Crystal record: MgSn2ZnO4 (P4mm)

The starting structure is that of SnO (P4/nmm), with 1/4 of the Sn replaced by Zn and 1/4 of the Sn replaced by Mg in one ordered arrangement.

PBE+D3(BJ): plane-wave DFT (VASP), gave the structure
PBE0@PBE: hybrid DFT (GPAW), at the PBE+D3(BJ) geometry
SevenNet-0+D3(BJ): machine-learned potential, relaxed for itself

Computing times, on virtual CPUs of a shared server
Method | k-points | One run
PBE+D3(BJ) (VASP) | 9×9×5 | not given
r2SCAN (VASP) | 9×9×5 | not given
PBE0@PBE (GPAW) | 5×5×3 | 6.7 min on 6 CPUs
SevenNet-0+D3(BJ) | n/a | under 1 s on 1 CPU
One run is the wall time to compute the 8-atom cell from scratch, at fixed geometry with those k-points, plus any analysis of its bands, orbitals and charges, which differs between methods.

A machine-learned potential finds that this structure, once disturbed, distorts and gains at least 120 meV per atom. In PBE+D3(BJ), the valence edge lies off the points of symmetry and was only roughly located, which at times puts the hole mass 10% or more off.

The crystal is tetragonal (P4mm). Its primitive cell in POSCAR format:
MgSn2ZnO4
1.0
3.8792 0 0
0 3.8792 0
0 0 7.7662
O Mg Zn Sn
4 1 1 2
Direct
0.5 0 0.9468
0 0.5 0.9468
0.5 0 0.5535
0 0.5 0.5535
0 0 0.6182
0.5 0.5 0.8757
0 0 0.0972
0.5 0.5 0.4084

Mg has 4 O at 2.00 Å; Zn has 4 O at 2.02 Å; Sn has 4 O at 2.24 to 2.26 Å.

At 0 K, SevenNet-0+D3(BJ) finds it unstable, with imaginary vibration at the zone centre (down to 31i cm⁻¹).

Property | Method and value
Band gap (eV) | PBE+D3(BJ) gives 1.33, PBE0@PBE gives 2.61
Formation energy (eV/atom) | PBE+D3(BJ) gives −1.550, SevenNet-0+D3(BJ) gives −1.571
Volume per atom (Å³) | PBE+D3(BJ) gives 14.61, SevenNet-0+D3(BJ) gives 13.98
Harmonic-mean electron mass (m_e) | PBE+D3(BJ) gives 0.379
Harmonic-mean hole mass (m_e) | PBE+D3(BJ) gives 0.69

In PBE+D3(BJ) the gap is indirect; the valence edge is mainly O p and Sn s.